Relaxed structures: YNbO4

In YNbO4, every Y atom was replaced by Al, La or Lu. Each began in the structure of YNbO4, and the atoms and the lattice relaxed within its symmetry.

YNbO4 (P-4m2), unstable to distortion according to a learned potential, relaxed in PBE (GPAW):
{"group": "P-4m2", "cell": {"a": 3.584, "c": 5.437}, "sites": [["Nb", "1c", 0.5, 0.5, 0.5], ["O", "2g", 0, 0.5, 0.3311], ["O", "2g", 0, 0.5, 0.7752], ["Y", "1a", 0, 0, 0]]}

YNbO4 (P-4m2), unstable to distortion according to a learned potential, relaxed in AM05 (VASP):
{"group": "P-4m2", "cell": {"a": 3.555, "c": 5.36}, "sites": [["Nb", "1c", 0.5, 0.5, 0.5], ["O", "2g", 0, 0.5, 0.3258], ["O", "2g", 0, 0.5, 0.7706], ["Y", "1a", 0, 0, 0]]}

AlNbO4 (P-4m2), unstable to distortion according to a learned potential, relaxed in AM05 (VASP):
{"group": "P-4m2", "cell": {"a": 3.376, "c": 5.126}, "sites": [["Al", "1a", 0, 0, 0], ["Nb", "1c", 0.5, 0.5, 0.5], ["O", "2g", 0, 0.5, 0.331], ["O", "2g", 0, 0.5, 0.8297]]}

LaNbO4 (P-4m2), unstable to distortion according to a learned potential, relaxed in AM05 (VASP):
{"group": "P-4m2", "cell": {"a": 3.604, "c": 5.707}, "sites": [["La", "1a", 0, 0, 0], ["Nb", "1c", 0.5, 0.5, 0.5], ["O", "2g", 0, 0.5, 0.3408], ["O", "2g", 0, 0.5, 0.7573]]}

LuNbO4 (P-4m2), unstable to distortion according to a learned potential, relaxed in AM05 (VASP):
{"group": "P-4m2", "cell": {"a": 3.536, "c": 5.318}, "sites": [["Lu", "1a", 0, 0, 0], ["Nb", "1c", 0.5, 0.5, 0.5], ["O", "2g", 0, 0.5, 0.3263], ["O", "2g", 0, 0.5, 0.777]]}

LaNbO4 (P-4m2), held on the lattice of YNbO4, relaxed in PBE (GPAW):
{"group": "P-4m2", "cell": {"a": 3.584, "c": 5.438}, "sites": [["La", "1a", 0, 0, 0], ["Nb", "1c", 0.5, 0.5, 0.5], ["O", "2g", 0, 0.5, 0.3186], ["O", "2g", 0, 0.5, 0.7427]]}

LaNbO4 (P-4m2), held on the lattice of YNbO4, relaxed in AM05 (VASP):
{"group": "P-4m2", "cell": {"a": 3.555, "c": 5.359}, "sites": [["La", "1a", 0, 0, 0], ["Nb", "1c", 0.5, 0.5, 0.5], ["O", "2g", 0, 0.5, 0.3126], ["O", "2g", 0, 0.5, 0.7391]]}
